Tetragonal Zr5Ag from first principles

The starting structure is a calculated one from the Alexandria database (agm003203381).

How was it computed?
The geometry is from r2SCAN (500 eV cutoff) under symmetry constraints. Values from PBEsol follow a separate relaxation.

Computing times, on virtual CPUs of a shared AMD EPYC server
Method | k-points | One run
r2SCAN | 11×11×3 | 33 s on 1 CPU
PBEsol | 11×11×3 | 19 s on 1 CPU
r2SCAN+SOC | 11×11×3 | 62 s on 1 CPU
HSE06 | 9×9×3 | 36 s on 4 CPUs
HSEsol+SOC | 9×9×3 | 75 s on 16 CPUs
One run is the wall time to compute the 6-atom cell from scratch, at fixed geometry with those k-points, plus any analysis of its bands, orbitals and charges, which differs between methods.

The plasma energy is the unscreened one, from the bands' slopes on the Fermi surface, which was sampled on a fine grid of its own, and not on the k-mesh. It is not the plasmon's energy, which is shifted by transitions between bands. Among metals that have been measured, Drude fits to optical data mostly come within 10% of such values for simple and noble metals. They are up to about 40% lower for transition metals and their compounds, and lower still for strongly correlated ones. The mean over directions is a root mean square. The resistivity is only the part that phonons cause in a perfect, ordered crystal, by the Boltzmann equation with harmonic phonons and no thermal expansion. In tests, half of 74 compounds measured 1.1 to 2 times r2SCAN's value, or 1.2 to 2.1 times PBEsol's, in part from their defects. A quarter measured more, carbides often several times as much, and a few about a third less than was computed. With a mean free path under about 3 nm a real metal's resistivity begins to saturate. That is left out, and may be why PBEsol puts titanium's and vanadium's about 25% high. Vanadium's is 60% high in r2SCAN, which makes its coupling too strong. The mean over directions is the inverse of the mean conductivity, and is near a polycrystal's value.

Where are the atoms?
The crystal is tetragonal (P4/mmm). Its primitive cell in fractional coordinates:
a, b, c = 3.208, 3.208, 12.964 Å; α, β, γ = 90°, 90°, 90°
Zr 0 0 0
Zr 0 0 0.3448
Zr 0 0 0.6552
Zr 0.5 0.5 0.1754
Zr 0.5 0.5 0.8246
Ag 0.5 0.5 0.5

What does the calculation predict?
Formation energy (eV/atom): r2SCAN gives −0.023, PBEsol gives −0.050
Volume per atom (Å³): r2SCAN gives 22.24, PBEsol gives 21.28
Resistivity from phonons at 300 K (mean over directions), in μΩ cm: r2SCAN gives 72.5, PBEsol gives 70.9
Drude plasma energy (mean over directions), in eV: r2SCAN gives 3.74, PBEsol gives 3.78

It has no band gap in r2SCAN, and the states at the Fermi level are mainly Zr d. It has none in HSE06 or HSEsol+SOC either.

What is known of its stability?
At 0 K, r2SCAN finds no imaginary vibration in a supercell of 192 atoms.